Relaxed structures: Ti3CN2

One point defect at a time was put into Ti3CN2: Ti vacancy (site 1 of 2); Ti vacancy (site 2 of 2). The perfect cell has 30 atoms. Its lattice was held, and the atoms relaxed.

A neutral Ti vacancy (site 2 of 2) in Ti3CN2 (Immm), 30-atom cell, relaxed in PBEsol (Quantum ESPRESSO):
{"group": "C2/m", "cell": {"a": 9.921, "b": 8.996, "c": 7.326, "beta": 119.54}, "sites": [["C", "2b", 0, 0.5, 0], ["C", "4i", 0.1017, 0, 0.4007], ["C", "4i", 0.202, 0.5, 0.8073], ["N", "4g", 0, 0.1643, 0], ["N", "8j", 0.1039, 0.3279, 0.3951], ["N", "8j", 0.199, 0.1666, 0.7988], ["Ti", "4h", 0, 0.1724, 0.5], ["Ti", "4i", 0.0964, 0, 0.8951], ["Ti", "4i", 0.1963, 0.5, 0.305], ["Ti", "8j", 0.0971, 0.3355, 0.8951], ["Ti", "8j", 0.209, 0.1619, 0.3038]]}
